Relaxed structures from a DFT study of Cu on Hf's site in HfO2 (P21/c)

They can include metastable forms and reference structures, such as a clean host or a free molecule. Learned potentials proposed many of the starting structures, and made any amorphous part.

A periodic cell (CuHf47O96, charge +2, atomic moments summing to 0.9 μB), relaxed in r2SCAN:
144
Lattice="-4.249 10.3634 -5.2171 -4.249 -10.3634 -5.2171 -6.8419 0 10.4537" pbc="T T T"
O -6.662 -0.161 -8.105
O -8.839 -1.465 -7.625
O -6.77 0.765 -7.072
O -6.868 -4.316 -7.007
Hf -10.24 -0.192 -6.767
Hf -8.055 -2.81 -6.294
Hf -8.163 2.452 -6.307
O -6.324 3.392 -6.103
O -6.293 -1.689 -6.039
O -4.503 -9.061 -5.449
O -4.494 -3.908 -5.343
O -9.629 1.261 -5.288
O -4.46 1.251 -5.303
O -4.448 6.48 -5.332
O -9.117 -1.247 -5.072
O -7.253 1.632 -4.552
O -7.29 -3.445 -4.393
O -7.298 6.902 -4.404
Hf -5.598 2.801 -4.152
Hf -5.582 -7.547 -4.092
Hf -10.696 -2.353 -4.13
Hf -5.583 -2.383 -4.116
Hf -5.595 8.016 -4.074
Hf -8.477 -4.956 -3.701
Hf -3.367 -4.96 -3.698
Hf -8.472 0.211 -3.693
Hf -3.339 0.239 -3.662
Hf -8.474 5.412 -3.684
Hf -3.366 5.399 -3.682
O -6.76 -6.046 -3.415
O -6.746 -0.87 -3.414
O -6.781 4.271 -3.429
O -11.912 -0.916 -3.323
O -10.033 -3.832 -2.715
O -4.926 -3.827 -2.721
O -10.046 1.335 -2.696
O -4.928 1.346 -2.728
O -4.938 6.458 -2.737
O -4.974 -8.94 -2.628
O -4.444 -6.449 -2.499
O -9.559 -1.313 -2.485
O -4.432 -1.321 -2.493
O -9.544 3.847 -2.486
O -4.439 3.848 -2.503
O -7.731 -4.302 -1.809
O -2.616 -4.311 -1.798
O -12.838 0.912 -1.788
O -7.709 0.905 -1.829
O -2.614 0.876 -1.807
O -7.719 6.068 -1.815
Hf -6.035 -5.374 -1.523
Hf -11.129 -0.193 -1.504
Hf -5.997 -0.199 -1.528
Hf -6.007 4.968 -1.53
Hf -8.865 -2.774 -1.112
Hf -3.793 -2.8 -1.072
Hf -8.897 2.382 -1.08
Hf -3.792 2.392 -1.079
Hf -8.887 7.576 -1.077
O -7.189 -6.889 -0.787
O -7.175 -1.709 -0.81
O -2.07 -1.733 -0.805
O -2.056 3.442 -0.812
O -7.197 3.475 -0.794
O -7.212 8.691 -0.763
O -12.383 -1.553 -0.576
O -10.474 -3.909 -0.119
O -5.365 -3.933 -0.104
O -10.493 1.265 -0.082
O -5.361 1.27 -0.115
O -5.36 6.446 -0.116
O -10.462 6.45 -0.101
O -4.865 -6.459 0.102
O -9.987 -6.414 0.106
O -9.96 -1.267 0.1
O -4.883 -1.252 0.12
O -9.984 3.937 0.144
O -4.875 3.933 0.108
O -8.166 -8.654 0.812
O -8.167 -3.46 0.797
O -8.171 1.718 0.81
O -3.042 1.729 0.805
O -13.402 1.874 0.846
O -8.151 6.898 0.804
O -13.271 -3.365 0.91
Cu -14.472 0.406 0.905
Hf -11.432 -2.543 1.007
Hf -6.452 -7.579 1.099
Hf -6.445 -2.367 1.095
Hf -11.542 2.833 1.12
Hf -6.444 2.815 1.082
Hf -9.281 -4.997 1.532
Hf -9.337 0.233 1.51
Hf -4.235 0.234 1.528
Hf -9.333 5.426 1.54
O -7.606 -6.073 1.834
O -7.659 -0.885 1.815
O -2.545 -0.861 1.805
O -12.714 4.346 1.808
O -7.63 4.319 1.826
O -10.853 -3.891 2.506
O -5.793 -3.844 2.501
O -10.962 1.309 2.519
O -5.826 1.342 2.49
O -10.901 6.516 2.512
O -10.634 -1.36 2.636
O -10.414 -6.501 2.712
O -5.336 -1.326 2.731
O -10.418 3.844 2.738
O -5.305 3.852 2.713
O -10.421 9.023 2.762
O -8.562 -4.33 3.428
O -8.654 0.84 3.424
O -3.502 0.881 3.407
O -8.563 6.129 3.452
Hf -12.004 -5.399 3.712
Hf -6.832 -5.39 3.715
Hf -6.886 -0.212 3.701
Hf -11.997 4.981 3.705
Hf -6.866 4.957 3.67
Hf -11.814 -0.244 3.866
Hf -9.743 -7.911 4.074
Hf -9.739 -2.863 4.148
Hf -4.653 2.371 4.127
Hf -9.753 2.399 4.15
Hf -9.765 7.588 4.181
O -8.027 -6.895 4.441
O -8.074 -1.721 4.409
O -8.054 3.472 4.407
O -6.231 1.268 5.092
O -10.863 -6.414 5.338
O -5.762 -1.248 5.349
O -10.89 3.937 5.342
O -10.791 -1.263 5.356
O -10.928 9.193 5.385
O -9.017 -3.472 6.014
O -9.018 1.741 6.036
Hf -7.298 -2.384 6.307
Hf -7.301 2.816 6.299
Hf -5.096 0.221 6.752
O -8.482 -0.881 7.026
O -8.476 4.332 7.023
O -6.649 1.344 7.685
Hf -7.773 -0.248 8.887

A periodic cell (CuHf47O96, charge -3), relaxed in r2SCAN:
144
Lattice="-4.249 10.3634 -5.2171 -4.249 -10.3634 -5.2171 -6.8419 0 10.4537" pbc="T T T"
O -8.818 -1.475 -7.654
O -6.854 -4.312 -7.042
Hf -10.193 -0.202 -6.788
O -6.844 0.885 -6.848
Hf -8.051 -2.821 -6.319
Hf -8.044 2.318 -6.337
O -6.333 -1.755 -6.01
O -6.32 3.476 -6.018
O -4.652 -8.978 -5.481
O -4.492 -3.922 -5.341
O -9.607 1.233 -5.271
O -4.468 1.261 -5.323
O -4.491 6.408 -5.342
O -9.107 -1.264 -5.076
O -7.293 -3.48 -4.396
O -7.289 6.903 -4.41
O -7.327 1.76 -4.349
Hf -5.518 -7.639 -4.115
Hf -10.676 -2.372 -4.142
Hf -5.579 -2.377 -4.141
Hf -5.587 2.792 -4.144
Hf -5.545 8.026 -4.124
Hf -8.439 -4.99 -3.69
Hf -3.357 -4.966 -3.702
Hf -8.473 0.22 -3.686
Hf -3.362 0.211 -3.707
Hf -8.458 5.4 -3.703
Hf -3.35 5.388 -3.71
O -6.737 -6.08 -3.402
O -11.85 -0.879 -3.406
O -6.751 -0.869 -3.416
O -6.75 4.312 -3.415
O -4.927 6.441 -2.754
O -10.022 -3.861 -2.732
O -4.924 -3.848 -2.73
O -10.041 1.331 -2.695
O -4.943 1.316 -2.731
O -5.11 -8.927 -2.587
O -4.385 -6.488 -2.502
O -9.55 -1.347 -2.481
O -4.448 -1.341 -2.495
O -9.544 3.838 -2.487
O -4.445 3.816 -2.499
O -7.714 -4.335 -1.795
O -2.602 -4.294 -1.808
O -7.738 0.846 -1.775
O -12.819 0.862 -1.804
O -2.637 0.865 -1.824
O -7.722 6.041 -1.799
Hf -5.985 -5.428 -1.536
Hf -11.121 -0.237 -1.507
Hf -6.008 -0.222 -1.524
Hf -5.999 4.954 -1.535
Hf -8.895 -2.83 -1.087
Hf -3.778 -2.805 -1.08
Hf -8.911 2.363 -1.066
Hf -3.773 2.369 -1.081
Hf -8.877 7.559 -1.076
O -7.178 -6.916 -0.8
O -12.276 -1.754 -0.812
O -7.179 -1.743 -0.813
O -2.127 -1.678 -0.798
O -7.185 3.444 -0.811
O -2.118 3.504 -0.797
O -7.185 8.644 -0.791
O -10.435 -3.967 -0.123
O -5.355 -3.928 -0.122
O -10.473 1.236 -0.097
O -5.367 1.252 -0.122
O -10.461 6.437 -0.108
O -5.355 6.427 -0.126
O -9.977 -6.461 0.132
O -4.883 -6.43 0.119
O -9.966 -1.276 0.117
O -4.887 -1.255 0.118
O -9.968 3.924 0.121
O -4.884 3.922 0.118
O -8.147 -8.642 0.813
O -13.26 -3.488 0.799
O -8.154 -3.469 0.814
O -8.162 1.714 0.819
O -3.068 1.728 0.812
O -13.291 1.836 0.816
O -8.149 6.89 0.813
Cu -14.083 0.041 1.03
Hf -6.421 -7.564 1.089
Hf -11.532 -2.392 1.106
Hf -6.438 -2.382 1.085
Hf -11.597 2.793 1.086
Hf -6.444 2.796 1.082
Hf -9.328 -4.985 1.541
Hf -9.35 0.196 1.548
Hf -4.216 0.216 1.528
Hf -9.338 5.391 1.539
O -7.601 -6.051 1.802
O -7.598 -0.866 1.796
O -2.529 -0.866 1.79
O -7.612 4.303 1.802
O -12.7 4.36 1.805
O -12.587 -0.946 1.86
O -10.892 -3.868 2.506
O -5.776 -3.852 2.489
O -10.89 1.336 2.51
O -5.8 1.331 2.486
O -10.891 6.528 2.504
O -10.416 -6.532 2.742
O -10.302 -1.354 2.746
O -5.307 -1.35 2.726
O -5.302 3.832 2.731
O -10.396 9.033 2.704
O -10.41 3.851 2.751
O -8.576 -4.309 3.421
O -3.517 0.827 3.432
O -8.572 0.87 3.422
O -8.582 6.034 3.418
Hf -11.99 -5.422 3.721
Hf -6.86 -5.403 3.702
Hf -12.078 -0.217 3.668
Hf -6.863 -0.223 3.692
Hf -11.987 4.954 3.712
Hf -6.873 4.95 3.697
Hf -9.764 -2.801 4.141
Hf -9.772 2.358 4.144
Hf -4.636 2.353 4.133
Hf -9.781 7.567 4.149
Hf -9.768 -8.031 4.195
O -8.027 -6.893 4.394
O -8.028 -1.724 4.424
O -8.039 3.449 4.423
O -6.206 1.245 5.094
O -10.91 9.025 5.244
O -10.85 -6.413 5.344
O -5.722 -1.26 5.332
O -10.858 -1.265 5.351
O -10.835 3.909 5.352
O -9.017 -3.45 6.037
O -9.001 1.701 6.03
Hf -7.298 -2.367 6.315
Hf -7.291 2.793 6.319
Hf -5.071 0.212 6.743
O -8.48 -0.877 7.036
O -8.476 4.286 7.039
O -6.63 1.306 7.681
Hf -7.725 -0.205 8.941

A periodic cell (CuHf23O48, charge -3), relaxed in r2SCAN:
72
Lattice="5.9776 -5.1817 -5.2301 5.9776 5.1817 -5.2301 3.3847 0 10.4407" pbc="T T T"
O 8.443 0.822 -7.014
Hf 10.26 -0.205 -6.798
Hf 7.337 -2.849 -6.274
Hf 7.305 2.393 -6.308
O 9.052 -1.716 -6.068
O 10.883 1.212 -5.306
O 6.181 3.858 -5.218
O 11.368 -1.268 -5.096
O 6.245 -1.24 -5.117
O 8.038 -3.35 -4.432
O 8.049 1.735 -4.419
Hf 9.728 -2.385 -4.173
Hf 4.732 -2.46 -4.131
Hf 9.8 2.803 -4.145
Hf 6.884 0.214 -3.718
Hf 11.987 0.211 -3.696
O 8.633 -0.824 -3.431
O 5.316 1.281 -2.76
O 10.415 1.337 -2.715
O 5.148 -3.764 -2.614
O 5.861 -1.334 -2.518
O 10.91 -1.327 -2.482
O 5.691 3.729 -2.45
O 2.537 0.844 -1.824
O 7.62 0.862 -1.803
O 12.72 0.854 -1.808
O 7.645 -4.31 -1.653
Hf 4.25 -0.253 -1.557
Hf 9.34 -0.219 -1.525
Hf 14.484 -0.206 -1.524
Hf 6.447 -2.866 -1.124
Hf 6.424 2.367 -1.099
O 3.085 -1.763 -0.837
O 8.179 -1.725 -0.814
O 8.165 3.422 -0.816
O 4.878 1.236 -0.137
O 9.984 1.255 -0.117
O 5.384 -1.26 0.09
O 10.48 -1.249 0.12
O 7.186 1.721 0.817
O 12.286 1.735 0.809
O 7.17 -3.422 0.864
Hf 8.915 -2.388 1.075
Hf 8.909 2.811 1.07
Cu 1.116 0.113 1.33
Hf 6.011 0.2 1.522
Hf 11.132 0.221 1.534
O 2.788 -0.914 1.823
O 12.833 -0.853 1.76
O 7.762 -0.849 1.783
O 7.743 4.317 1.795
O 9.597 -3.883 2.435
O 4.467 1.338 2.48
O 9.543 1.346 2.485
O 10.035 -1.359 2.724
O 5.058 -1.349 2.728
O 10.075 3.845 2.678
O 6.777 0.88 3.407
Hf 3.298 -0.219 3.643
Hf 8.486 -0.236 3.699
Hf 5.601 -2.8 4.138
Hf 5.591 2.37 4.131
O 7.285 -1.69 4.414
O 7.262 3.492 4.404
O 8.997 -3.808 4.947
O 9.126 1.236 5.092
O 4.049 1.265 5.094
O 4.491 -1.257 5.319
O 6.36 1.722 6.015
Hf 8.089 2.857 6.296
Hf 5.19 0.206 6.713
O 6.904 -0.894 7.004

A periodic cell (CuHf23O48, charge +1), relaxed in r2SCAN:
72
Lattice="5.9776 -5.1817 -5.2301 5.9776 5.1817 -5.2301 3.3847 0 10.4407" pbc="T T T"
O 8.488 0.859 -7.018
Hf 10.242 -0.26 -6.712
Hf 7.346 -2.777 -6.325
Hf 7.319 2.348 -6.318
O 9.014 -1.7 -5.97
O 10.822 1.294 -5.254
O 6.231 -1.263 -5.113
O 11.358 -1.242 -5.067
O 6.243 3.882 -5.097
O 8.107 -3.438 -4.429
O 8.029 1.738 -4.389
Hf 9.799 -2.359 -4.114
Hf 4.67 2.817 -4.069
Hf 9.706 2.804 -4.129
Hf 6.886 0.197 -3.695
Hf 11.994 0.216 -3.693
O 8.621 -0.858 -3.4
O 5.064 -3.835 -2.661
O 5.312 1.252 -2.743
O 10.435 1.339 -2.693
O 5.788 -1.335 -2.493
O 10.934 -1.328 -2.474
O 5.626 3.684 -2.405
O 6.488 -4.147 -2.299
O 2.522 0.886 -1.82
O 7.635 0.867 -1.791
O 12.792 0.892 -1.836
Hf 4.214 -0.185 -1.531
Hf 9.353 -0.206 -1.523
Hf 14.469 -0.25 -1.548
Hf 6.449 2.375 -1.101
Hf 6.373 -2.628 -0.928
O 8.186 -1.778 -0.838
O 3.045 -1.714 -0.787
O 8.149 3.56 -0.828
O 4.898 1.28 -0.113
O 10.011 1.257 -0.109
O 10.467 -1.269 0.121
O 5.318 -1.205 0.154
O 7.261 -3.551 0.713
Cu 1.232 0.151 0.841
O 7.218 1.735 0.81
O 12.356 1.688 0.788
Hf 8.933 -2.386 1.09
Hf 8.923 2.815 1.079
Hf 11.15 0.209 1.544
Hf 6.042 0.269 1.527
O 7.706 -0.904 1.782
O 12.787 -0.921 1.843
O 2.61 -0.73 1.79
O 7.737 4.288 1.819
O 9.573 -3.843 2.48
O 4.436 1.337 2.522
O 9.55 1.337 2.486
O 4.913 -1.351 2.738
O 10.03 -1.328 2.723
O 10.062 3.838 2.713
O 6.757 0.871 3.412
Hf 3.49 -0.275 3.687
Hf 8.485 -0.204 3.687
Hf 5.612 -2.85 4.155
Hf 5.606 2.388 4.164
O 7.321 -1.73 4.412
O 7.315 3.474 4.448
O 9.257 -3.996 5.111
O 3.999 1.222 5.083
O 9.135 1.245 5.096
O 4.532 -1.27 5.317
O 6.32 1.714 6.032
Hf 8.053 -2.333 6.291
Hf 5.155 0.217 6.743
O 6.858 -0.89 7.028

A periodic cell (CuHf23O48, charge +1), relaxed in r2SCAN:
72
Lattice="5.9776 -5.1817 -5.2301 5.9776 5.1817 -5.2301 3.3847 0 10.4407" pbc="T T T"
O 8.488 0.911 -7.035
Hf 10.177 -0.223 -6.748
Hf 7.249 -2.828 -6.323
Hf 7.303 2.407 -6.323
O 8.989 -1.743 -6.01
O 10.824 1.288 -5.391
O 11.302 -1.252 -5.119
O 6.197 -1.188 -5.126
O 6.208 4.104 -5.019
O 7.934 -3.445 -4.375
O 8.026 1.754 -4.419
Hf 9.749 2.804 -4.175
Hf 9.729 -2.401 -4.129
Hf 6.855 0.239 -3.71
Hf 11.973 0.213 -3.727
O 8.573 -0.858 -3.441
O 5.374 -3.935 -2.799
O 10.391 1.343 -2.768
O 5.29 1.357 -2.725
O 5.762 -1.349 -2.519
O 10.889 -1.325 -2.51
O 5.806 3.836 -2.477
O 12.695 0.904 -1.862
O 7.602 -4.325 -1.825
O 2.493 0.887 -1.813
O 7.601 0.867 -1.81
Hf 4.202 -0.2 -1.54
Hf 9.329 -0.201 -1.545
Hf 14.444 -0.134 -1.533
Hf 6.419 -2.773 -1.122
Hf 6.452 2.369 -1.063
O 3.032 -1.695 -0.799
O 8.153 -1.725 -0.842
O 8.154 3.479 -0.805
O 4.858 1.259 -0.109
O 9.975 1.27 -0.134
O 5.36 -1.257 0.097
O 10.462 -1.242 0.104
O 7.199 -3.499 0.721
O 7.186 1.72 0.803
O 12.299 1.708 0.779
Hf 8.899 -2.366 1.06
Hf 8.893 2.832 1.098
Hf 5.996 0.226 1.511
Hf 11.1 0.226 1.515
O 7.695 -0.891 1.802
O 12.797 -0.892 1.846
O 2.628 -0.806 1.817
Cu 0.974 0.106 1.778
O 7.703 4.316 1.804
O 9.565 -3.852 2.415
O 4.431 1.338 2.494
O 9.552 1.344 2.482
O 4.872 -1.319 2.711
O 10.01 -1.326 2.715
O 10.019 3.869 2.751
O 6.756 0.916 3.382
Hf 3.388 -0.213 3.726
Hf 8.458 -0.189 3.687
Hf 5.561 -2.804 4.134
Hf 5.593 2.407 4.128
O 7.217 -1.635 4.425
O 7.319 3.514 4.431
O 8.956 -3.729 4.9
O 4.023 1.279 5.071
O 9.115 1.334 5.092
O 4.48 -1.246 5.35
O 6.337 1.737 6.008
Hf 8.061 -2.397 6.251
Hf 8.056 2.866 6.305
Hf 5.165 0.232 6.728
O 6.852 -0.879 7.029

A periodic cell (CuHf23O48, charge +1), relaxed in r2SCAN:
72
Lattice="5.9776 -5.1817 -5.2301 5.9776 5.1817 -5.2301 3.3847 0 10.4407" pbc="T T T"
O 8.559 0.93 -7.001
Hf 10.209 -0.22 -6.7
Hf 7.252 -2.836 -6.254
Hf 7.29 2.454 -6.289
O 8.993 -1.74 -5.94
O 10.877 1.31 -5.277
O 6.185 3.905 -5.233
O 11.311 -1.287 -5.11
O 6.233 -1.226 -5.08
O 8.022 1.791 -4.367
O 7.924 -3.506 -4.219
Hf 9.689 -2.417 -4.086
Hf 9.707 2.85 -4.086
Hf 11.916 0.125 -3.67
Hf 6.864 0.262 -3.684
O 8.58 -0.843 -3.395
O 5.532 -3.845 -2.696
O 10.389 1.333 -2.713
O 5.321 1.448 -2.684
O 5.77 -1.268 -2.481
O 10.887 -1.32 -2.49
O 5.948 3.968 -2.502
O 12.796 1.022 -2.007
O 2.505 0.901 -1.772
O 7.603 0.863 -1.779
Hf 4.189 -0.157 -1.501
Hf 9.317 -0.182 -1.506
Hf 14.49 -0.177 -1.544
Hf 6.344 -2.63 -1.08
Hf 6.474 2.394 -1.052
O 7.527 -4.35 -0.824
O 8.158 -1.73 -0.787
O 8.223 3.422 -0.789
O 3.062 -1.669 -0.729
O 4.871 1.255 -0.057
O 10.031 1.268 -0.101
O 5.385 -1.261 0.16
O 10.486 -1.228 0.151
O 7.429 -3.753 0.565
O 7.224 1.681 0.797
O 12.361 1.682 0.769
Hf 9.033 -2.32 1.102
Hf 8.928 2.805 1.109
Hf 6.025 0.242 1.555
Hf 11.181 0.246 1.572
O 7.693 -0.976 1.836
O 7.677 4.235 1.843
O 12.873 -0.884 1.912
Cu 0.996 0.211 1.858
O 2.598 -0.729 1.957
O 9.609 -3.83 2.449
O 9.596 1.337 2.512
O 4.433 1.331 2.558
O 10.063 3.877 2.681
O 4.902 -1.326 2.754
O 10.057 -1.323 2.761
O 6.809 0.932 3.382
Hf 8.491 -0.21 3.725
Hf 3.454 -0.228 3.826
Hf 5.611 -2.812 4.143
Hf 5.639 2.399 4.162
O 7.249 -1.625 4.477
O 7.206 3.632 4.478
O 8.983 -3.783 4.951
O 4.095 1.29 5.131
O 9.136 1.267 5.113
O 4.528 -1.233 5.352
O 6.408 1.734 6.009
Hf 8.094 -2.394 6.278
Hf 8.112 2.91 6.275
Hf 5.22 0.244 6.754
O 6.881 -0.882 7.074

A periodic cell (CuHf23O48, charge +3), relaxed in r2SCAN:
72
Lattice="5.9776 -5.1817 -5.2301 5.9776 5.1817 -5.2301 3.3847 0 10.4407" pbc="T T T"
O 8.563 0.932 -7.067
Hf 10.132 -0.337 -6.684
Hf 7.296 -2.805 -6.289
Hf 7.327 2.394 -6.321
O 8.954 -1.725 -5.942
O 10.902 1.265 -5.515
O 11.279 -1.294 -5.067
O 6.186 -1.222 -5.109
O 6.287 3.992 -5.067
O 8.023 -3.541 -4.458
O 8.098 1.667 -4.456
Hf 9.789 2.777 -4.19
Hf 9.76 -2.433 -4.065
Hf 4.693 2.819 -4.093
O 5.536 -4.148 -3.929
Hf 6.904 0.224 -3.702
Hf 11.991 0.191 -3.735
O 8.553 -0.943 -3.369
O 10.431 1.314 -2.808
O 5.324 1.287 -2.716
O 5.682 -1.509 -2.493
O 10.913 -1.337 -2.476
O 5.744 3.824 -2.438
O 7.485 -4.291 -1.942
O 2.512 0.923 -1.801
O 7.638 0.877 -1.824
O 12.723 0.889 -1.842
Hf 14.399 -0.27 -1.572
Hf 4.211 -0.196 -1.502
Hf 9.374 -0.191 -1.528
Hf 6.446 2.353 -1.061
Hf 6.538 -2.703 -1.003
O 3.035 -1.681 -0.777
O 8.11 3.51 -0.778
O 8.198 -1.664 -0.739
O 9.995 1.292 -0.153
O 4.863 1.249 -0.079
O 5.388 -1.26 0.13
O 10.495 -1.233 0.135
O 7.24 -3.498 0.791
O 7.21 1.683 0.797
O 12.297 1.751 0.774
Hf 8.943 -2.336 1.146
Hf 8.919 2.797 1.071
Hf 11.146 0.231 1.518
Cu 1.097 0.017 1.582
Hf 6.004 0.226 1.552
O 7.698 -0.89 1.844
O 7.695 4.264 1.824
O 2.644 -0.887 1.851
O 12.806 -0.921 1.872
O 9.584 1.331 2.484
O 9.517 -3.827 2.585
O 4.415 1.323 2.555
O 4.843 -1.324 2.724
O 10.053 -1.312 2.742
O 10.02 3.851 2.724
O 6.77 0.934 3.406
Hf 3.33 -0.196 3.743
Hf 8.493 -0.149 3.684
Hf 5.556 -2.792 4.105
Hf 5.572 2.391 4.18
O 7.216 -1.601 4.417
O 7.316 3.472 4.478
O 8.921 -3.851 5.069
O 3.978 1.291 5.15
O 9.146 1.315 5.106
O 4.47 -1.224 5.336
O 6.327 1.726 6.054
Hf 7.921 -2.198 6.238
Hf 5.093 0.252 6.77
O 6.794 -0.809 7.062

A periodic cell (CuHf23O48, charge -2, atomic moments summing to 1 μB), relaxed in r2SCAN:
72
Lattice="5.9776 -5.1817 -5.2301 5.9776 5.1817 -5.2301 3.3847 0 10.4407" pbc="T T T"
O 8.47 0.89 -7.016
Hf 10.229 -0.201 -6.767
Hf 7.317 -2.831 -6.261
Hf 7.283 2.428 -6.289
O 9.028 -1.689 -6.041
O 10.85 1.271 -5.336
O 6.224 -1.211 -5.096
O 11.343 -1.236 -5.087
O 6.191 3.94 -5.146
O 8.019 -3.368 -4.416
O 8.031 1.759 -4.396
Hf 9.71 -2.374 -4.154
Hf 9.752 2.846 -4.133
Hf 6.87 0.232 -3.697
Hf 11.973 0.229 -3.692
O 8.606 -0.817 -3.411
O 5.337 -3.872 -2.72
O 5.303 1.296 -2.738
O 10.397 1.363 -2.723
O 5.812 -1.35 -2.496
O 10.899 -1.307 -2.47
O 5.689 3.74 -2.429
O 2.52 0.869 -1.803
O 7.605 0.871 -1.783
O 12.701 0.877 -1.802
O 7.652 -4.301 -1.657
Hf 4.229 -0.22 -1.538
Hf 9.333 -0.199 -1.513
Hf 14.473 -0.174 -1.503
Hf 6.443 -2.818 -1.092
Hf 6.425 2.377 -1.071
O 3.059 -1.726 -0.805
O 8.167 -1.71 -0.799
O 8.166 3.447 -0.803
O 4.868 1.263 -0.112
O 9.981 1.275 -0.104
O 5.365 -1.236 0.117
O 10.467 -1.234 0.135
O 7.178 1.742 0.839
O 12.289 1.747 0.816
O 7.166 -3.419 0.851
Hf 8.906 -2.364 1.098
Hf 8.894 2.836 1.095
Hf 6 0.232 1.537
Hf 11.12 0.242 1.548
O 2.667 -0.834 1.831
O 7.731 -0.844 1.81
O 12.82 -0.841 1.791
Cu 1.02 0.174 1.765
O 7.726 4.34 1.808
O 9.584 -3.855 2.448
O 4.447 1.359 2.5
O 9.54 1.367 2.507
O 4.959 -1.321 2.736
O 10.024 -1.326 2.743
O 10.054 3.868 2.71
O 6.754 0.895 3.424
Hf 3.35 -0.203 3.703
Hf 8.467 -0.207 3.714
Hf 5.587 2.402 4.147
Hf 5.584 -2.791 4.153
O 7.265 -1.671 4.429
O 7.273 3.506 4.422
O 8.983 -3.775 4.945
O 4.031 1.28 5.109
O 9.117 1.275 5.106
O 4.488 -1.235 5.344
O 6.344 1.743 6.03
Hf 8.1 -2.431 6.305
Hf 8.076 2.867 6.31
Hf 5.183 0.23 6.739
O 6.886 -0.881 7.028

A periodic cell (CuHf23O48, charge +3), relaxed in HSE06:
72
Lattice="5.9776 -5.1817 -5.2301 5.9776 5.1817 -5.2301 3.3847 0 10.4407" pbc="T T T"
O 8.6 0.989 -7.119
Hf 10.262 -0.279 -6.784
Hf 7.372 -2.767 -6.316
O 9.008 -1.625 -5.946
O 10.866 1.259 -5.33
O 6.188 -1.29 -5.1
O 11.383 -1.254 -5.094
O 6.379 3.824 -5.118
O 8.241 -3.544 -4.545
O 8.11 1.639 -4.509
Hf 9.848 2.56 -4.152
Hf 9.848 -2.344 -4.108
Hf 4.656 2.765 -4.04
Hf 6.917 0.152 -3.706
Hf 12.071 0.165 -3.692
Cu 6.823 -4.068 -3.644
O 8.6 -0.948 -3.341
O 5.291 -3.854 -2.681
O 5.327 1.215 -2.732
O 10.508 1.292 -2.712
O 5.805 -1.33 -2.502
O 10.969 -1.325 -2.464
O 5.694 3.695 -2.45
O 7.689 -4.164 -2.067
O 7.699 0.933 -1.881
O 2.608 0.989 -1.882
O 12.84 0.971 -1.862
Hf 9.349 -0.236 -1.505
Hf 14.481 -0.167 -1.535
Hf 4.278 -0.112 -1.531
Hf 6.455 -2.763 -1.07
Hf 6.502 2.377 -1.096
O 8.143 3.577 -0.823
O 8.113 -1.64 -0.713
O 2.637 -1.322 -0.316
O 4.936 1.271 -0.097
O 10.002 1.27 -0.132
O 5.219 -1.325 0.053
O 10.479 -1.277 0.124
O 1.637 -0.906 0.619
O 7.288 -3.604 0.665
O 12.337 1.631 0.701
O 7.246 1.662 0.779
Hf 8.903 -2.377 1.109
Hf 8.92 2.793 1.073
Hf 6.002 0.226 1.522
Hf 11.147 0.186 1.502
O 7.572 -1.04 1.903
O 12.776 -0.976 1.862
O 7.751 4.258 1.879
O 9.597 -3.87 2.526
O 4.463 1.339 2.529
O 9.552 1.276 2.465
O 4.541 -1.297 2.623
O 10.002 -1.325 2.722
O 10.04 3.806 2.744
O 6.774 0.903 3.352
Hf 8.432 -0.259 3.702
Hf 3.362 -0.074 3.814
Hf 10.615 2.22 4.032
Hf 5.564 -2.804 4.154
Hf 5.667 2.394 4.166
O 7.178 -1.603 4.549
O 7.433 3.489 4.517
O 9.15 1.221 5.083
O 4.057 1.291 5.149
O 9.236 -3.889 5.217
O 4.498 -1.24 5.338
O 6.406 1.611 5.992
Hf 7.974 -2.352 6.334
Hf 5.169 0.194 6.794
O 6.734 -1.078 7.302

A periodic cell (CuHf23O48, charge +2, net moment 1 μB), relaxed in HSE06:
72
Lattice="5.9776 -5.1817 -5.2301 5.9776 5.1817 -5.2301 3.3847 0 10.4407" pbc="T T T"
O 8.492 0.947 -7.028
Hf 10.239 -0.221 -6.82
Hf 7.338 -2.698 -6.389
Hf 7.332 2.408 -6.285
O 9.032 -1.694 -6.005
O 10.832 1.247 -5.32
O 11.349 -1.272 -5.108
O 6.188 -1.218 -5.135
O 6.159 4.034 -5.085
O 7.882 -3.299 -4.389
O 8.028 1.851 -4.308
Hf 9.872 2.617 -4.208
Hf 9.767 -2.365 -4.135
Hf 4.671 2.834 -4.084
Hf 12.028 0.145 -3.731
Hf 6.88 0.222 -3.703
O 8.636 -0.811 -3.462
O 5.306 1.289 -2.729
O 10.476 1.253 -2.722
O 5.287 -3.772 -2.633
O 10.92 -1.387 -2.519
O 5.814 -1.277 -2.53
O 5.682 3.733 -2.43
O 7.757 -4.51 -1.978
O 12.81 0.896 -1.908
O 7.617 0.828 -1.78
O 2.521 0.916 -1.791
Hf 4.227 -0.186 -1.517
Hf 9.337 -0.238 -1.548
Hf 6.374 -2.73 -1.147
Hf 6.443 2.366 -1.103
O 8.207 -1.867 -0.945
O 8.218 3.471 -0.857
O 2.982 -1.554 -0.57
O 4.866 1.248 -0.093
O 10.013 1.242 -0.126
O 5.413 -1.311 0.052
O 10.436 -1.282 0.102
O 7.235 -3.61 0.598
O 12.361 1.641 0.74
Cu 0.886 0.405 0.835
O 7.198 1.707 0.803
Hf 8.874 -2.413 1.038
Hf 8.927 2.749 1.072
Hf 6.017 0.225 1.496
Hf 11.105 0.212 1.521
O 7.672 -0.949 1.785
O 12.78 -0.897 1.825
O 7.755 4.253 1.781
O 1.901 -0.161 2.266
O 9.577 -3.834 2.442
O 4.38 1.265 2.495
O 9.533 1.323 2.486
O 4.757 -1.392 2.613
O 10.008 -1.293 2.698
O 10.061 3.829 2.727
O 6.699 0.826 3.394
Hf 8.475 4.922 3.631
Hf 8.459 -0.2 3.694
Hf 3.593 -0.287 3.864
Hf 5.644 -2.886 4.145
Hf 5.609 2.386 4.151
O 7.281 -1.712 4.431
O 7.302 3.461 4.417
O 9.14 -3.886 4.974
O 4.072 1.22 5.137
O 9.169 1.312 5.097
O 4.587 -1.296 5.356
O 6.367 1.694 6.026
Hf 8.057 -2.377 6.339
Hf 5.193 0.228 6.792
O 6.83 -0.967 7.128
